Relaxed structures: Na2Mg2PSb

In Na2Mg2PSb, every Na atom was replaced by K, Rb or Cs. Each began in the structure of Na2Mg2PSb, and the atoms and the lattice relaxed within its symmetry.

Na2Mg2PSb (P4mm), relaxed in TPSS (VASP):
{"group": "P4mm", "cell": {"a": 4.488, "c": 7.361}, "sites": [["Mg", "2c", 0, 0.5, 0.6622], ["Na", "1a", 0, 0, 0], ["Na", "1b", 0.5, 0.5, 0.2735], ["P", "1b", 0.5, 0.5, 0.8558], ["Sb", "1a", 0, 0, 0.4209]]}

Na2Mg2PSb (P4mm), relaxed in vdW-DF-C09 (SIESTA):
{"group": "P4mm", "cell": {"a": 4.462, "c": 7.299}, "sites": [["Mg", "2c", 0, 0.5, 0.6619], ["Na", "1a", 0, 0, 0.9997], ["Na", "1b", 0.5, 0.5, 0.2723], ["P", "1b", 0.5, 0.5, 0.8619], ["Sb", "1a", 0, 0, 0.4171]]}

K2Mg2PSb (P4mm), relaxed in PBEsol (VASP):
{"group": "P4mm", "cell": {"a": 4.598, "c": 7.912}, "sites": [["K", "1a", 0, 0, 0.9952], ["K", "1b", 0.5, 0.5, 0.2829], ["Mg", "2c", 0, 0.5, 0.6598], ["P", "1b", 0.5, 0.5, 0.8333], ["Sb", "1a", 0, 0, 0.4436]]}

K2Mg2PSb (P4mm), relaxed in TPSS (VASP):
{"group": "P4mm", "cell": {"a": 4.655, "c": 8.04}, "sites": [["K", "1a", 0, 0, 0.9941], ["K", "1b", 0.5, 0.5, 0.2854], ["Mg", "2c", 0, 0.5, 0.6595], ["P", "1b", 0.5, 0.5, 0.8291], ["Sb", "1a", 0, 0, 0.447]]}

K2Mg2PSb (P4mm), relaxed in vdW-DF-C09 (SIESTA):
{"group": "P4mm", "cell": {"a": 4.601, "c": 7.885}, "sites": [["K", "1a", 0, 0, 0.9957], ["K", "1b", 0.5, 0.5, 0.2794], ["Mg", "2c", 0, 0.5, 0.6599], ["P", "1b", 0.5, 0.5, 0.8395], ["Sb", "1a", 0, 0, 0.4402]]}

Rb2Mg2PSb (P4mm), relaxed in TPSS (VASP):
{"group": "P4mm", "cell": {"a": 4.718, "c": 8.388}, "sites": [["Mg", "2c", 0, 0.5, 0.6588], ["P", "1b", 0.5, 0.5, 0.8181], ["Rb", "1a", 0, 0, 0.992], ["Rb", "1b", 0.5, 0.5, 0.2885], ["Sb", "1a", 0, 0, 0.4585]]}

Rb2Mg2PSb (P4mm), relaxed in vdW-DF-C09 (SIESTA):
{"group": "P4mm", "cell": {"a": 4.659, "c": 8.192}, "sites": [["Mg", "2c", 0, 0.5, 0.6594], ["P", "1b", 0.5, 0.5, 0.8293], ["Rb", "1a", 0, 0, 0.9966], ["Rb", "1b", 0.5, 0.5, 0.2791], ["Sb", "1a", 0, 0, 0.4509]]}

Cs2Mg2PSb (P4mm), relaxed in PBEsol (VASP):
{"group": "P4mm", "cell": {"a": 4.688, "c": 8.642}, "sites": [["Cs", "1a", 0, 0, 0.9951], ["Cs", "1b", 0.5, 0.5, 0.2824], ["Mg", "2c", 0, 0.5, 0.6589], ["P", "1b", 0.5, 0.5, 0.8134], ["Sb", "1a", 0, 0, 0.466]]}

Cs2Mg2PSb (P4mm), relaxed in TPSS (VASP):
{"group": "P4mm", "cell": {"a": 4.755, "c": 8.919}, "sites": [["Cs", "1a", 0, 0, 0.9883], ["Cs", "1b", 0.5, 0.5, 0.2915], ["Mg", "2c", 0, 0.5, 0.6582], ["P", "1b", 0.5, 0.5, 0.8061], ["Sb", "1a", 0, 0, 0.4723]]}

Cs2Mg2PSb (P4mm), relaxed in vdW-DF-C09 (SIESTA):
{"group": "P4mm", "cell": {"a": 4.685, "c": 8.579}, "sites": [["Cs", "1a", 0, 0, 0.9983], ["Cs", "1b", 0.5, 0.5, 0.2767], ["Mg", "2c", 0, 0.5, 0.659], ["P", "1b", 0.5, 0.5, 0.8198], ["Sb", "1a", 0, 0, 0.462]]}
